Relaxed structures: LiAsSe2

In LiAsSe2, one As atom in 8 was replaced by Si or P. All runs used one cell of 32 atoms, in which the atoms and the lattice relaxed.

LiAsSe2 (C2/m), relaxed in r2SCAN:
{"group": "C2/m", "cell": {"a": 7.894, "b": 7.962, "c": 5.742, "beta": 95.02}, "sites": [["As", "4i", 0.2132, 0, 0.59], ["Li", "4g", 0, 0.2528, 0], ["Se", "4h", 0, 0.2308, 0.5], ["Se", "4i", 0.249, 0.5, 0.0041]]}

LiAsSe2 (C2/m), relaxed in r2SCAN+D3(BJ):
{"group": "C2/m", "cell": {"a": 7.76, "b": 7.817, "c": 5.651, "beta": 94.23}, "sites": [["As", "4i", 0.2171, 0, 0.5891], ["Li", "4g", 0, 0.2526, 0], ["Se", "4h", 0, 0.2366, 0.5], ["Se", "4i", 0.2488, 0.5, 0.9995]]}

Si substituting for As in LiAsSe2 (C2/m), 1 in 8, relaxed in r2SCAN:
32
Lattice="-5.3932 -5.2007 5.636 -5.3432 5.8878 5.576 -5.6912 5.1572 -5.9432" pbc="T T T"
Se -6.914 6.633 -3.123
Se -4.312 4.029 -3.036
As -6.785 4.176 -2.58
Li -9.649 4.105 -0.286
Se -6.908 4.13 -0.258
Se -9.654 6.881 -0.271
Li -6.917 6.901 -0.273
Li -9.679 9.639 -0.321
Se -9.689 1.352 -0.25
Li -6.936 1.39 -0.196
Li -4.138 4.12 -0.18
Se -4.163 1.384 -0.088
Li -1.405 1.357 -0.046
As -9.823 1.296 2.072
As -9.752 6.819 2.052
As -4.302 1.364 2.233
Se -12.208 6.958 2.506
Se -9.55 4.35 2.607
Se -6.787 1.585 2.699
Se -4.221 4.402 2.738
Se -6.732 6.915 2.654
Se -4.182 -1.076 2.773
As -12.106 4.512 3.041
As -6.644 -0.955 3.222
Si -6.565 4.591 3.289
Se -12.277 4.463 5.352
Se -6.77 -1.049 5.535
Se -9.526 1.706 5.513
Li -9.479 4.474 5.472
Se -6.761 4.469 5.517
Li -6.759 1.752 5.563
As -9.671 1.639 7.828

Si substituting for As in LiAsSe2 (C2/m), 1 in 8, relaxed in PBEsol:
32
Lattice="-5.2953 -5.103 5.6326 -5.2534 5.6323 5.4322 -5.4408 5.0721 -5.788" pbc="T T T"
Se -4.074 3.872 -2.953
Se -6.732 6.532 -3.041
As -6.599 4.025 -2.494
Se -9.37 6.692 -0.287
Li -9.388 9.375 -0.328
Se -9.367 1.336 -0.191
Li -9.354 4.009 -0.212
Se -6.688 4.013 -0.157
Li -6.705 6.688 -0.235
Li -6.694 1.347 -0.123
Se -4.01 1.328 -0.109
Li -1.328 1.307 -0.06
Li -4.012 3.993 -0.146
As -9.442 1.338 2.149
As -9.45 6.704 2.051
As -4.076 1.325 2.23
Se -11.957 6.775 2.512
Se -9.222 4.121 2.604
Se -6.621 6.687 2.589
Se -6.676 1.573 2.689
Se -4.107 4.17 2.673
Se -4.024 -1.165 2.776
As -11.854 4.269 3.047
As -6.547 -1.044 3.224
Si -6.527 4.286 3.204
Se -9.308 1.582 5.427
Se -11.974 4.27 5.378
Li -9.265 4.26 5.405
Li -6.63 1.622 5.493
Se -6.62 4.268 5.461
Se -6.624 -1.086 5.556
As -9.407 1.56 7.765

P substituting for As in LiAsSe2 (C2/m), 1 in 8, relaxed in r2SCAN:
32
Lattice="-5.3856 -5.1956 5.5602 -5.4309 6.0073 5.5265 -5.8122 5.2465 -5.9006" pbc="T T T"
Se -7.019 6.734 -3.089
Se -4.42 4.133 -3.003
As -6.896 4.275 -2.558
Se -9.79 1.459 -0.28
Li -9.802 4.232 -0.303
Se -9.819 7.054 -0.296
Li -7.018 1.445 -0.21
Se -7.022 4.226 -0.24
Li -7.048 7.033 -0.237
Se -4.198 1.428 -0.109
Li -4.217 4.199 -0.143
As -9.928 1.398 2.037
As -9.96 6.999 2.022
As -4.33 1.363 2.209
Se -12.429 7.146 2.456
Se -9.842 4.539 2.554
Se -4.201 -1.089 2.73
Se -6.806 1.5 2.655
Se -4.303 4.526 2.742
Se -6.817 7.042 2.659
As -12.297 4.677 2.973
As -6.686 -0.939 3.16
P -6.638 4.723 3.178
Li -15.18 4.641 5.248
Se -12.428 4.62 5.297
Se -9.602 1.837 5.431
Li -9.606 4.618 5.372
Se -6.814 4.621 5.38
Li -6.802 -3.745 5.527
Se -6.82 -0.993 5.484
Li -6.821 1.829 5.465
As -9.727 1.789 7.745

P substituting for As in LiAsSe2 (C2/m), 1 in 8, relaxed in r2SCAN+D3(BJ):
32
Lattice="-5.3181 -5.1294 5.5235 -5.3566 5.8722 5.4413 -5.6801 5.1751 -5.8085" pbc="T T T"
Se -4.294 4.035 -2.952
Se -6.912 6.656 -3.039
As -6.782 4.184 -2.508
Se -9.617 1.426 -0.264
Li -9.631 4.153 -0.271
Se -9.639 6.923 -0.307
Li -6.892 1.411 -0.18
Se -6.898 4.145 -0.191
Li -6.914 6.901 -0.227
Se -4.122 1.401 -0.123
Li -4.142 4.127 -0.134
As -9.772 6.88 2.008
As -9.743 1.377 2.051
As -4.242 1.345 2.192
Se -12.253 7.034 2.443
Se -9.644 4.408 2.541
Se -6.73 1.491 2.638
Se -6.74 6.927 2.613
Se -4.106 -1.12 2.714
Se -4.211 4.395 2.697
As -12.101 4.549 2.957
As -6.607 -0.95 3.14
P -6.546 4.607 3.13
Li -14.935 4.528 5.215
Se -12.225 4.507 5.28
Li -9.455 4.508 5.318
Se -6.714 4.512 5.332
Se -9.454 1.776 5.355
Li -6.722 1.773 5.409
Li -6.707 -3.708 5.488
Se -6.726 -0.998 5.463
As -9.565 1.741 7.666
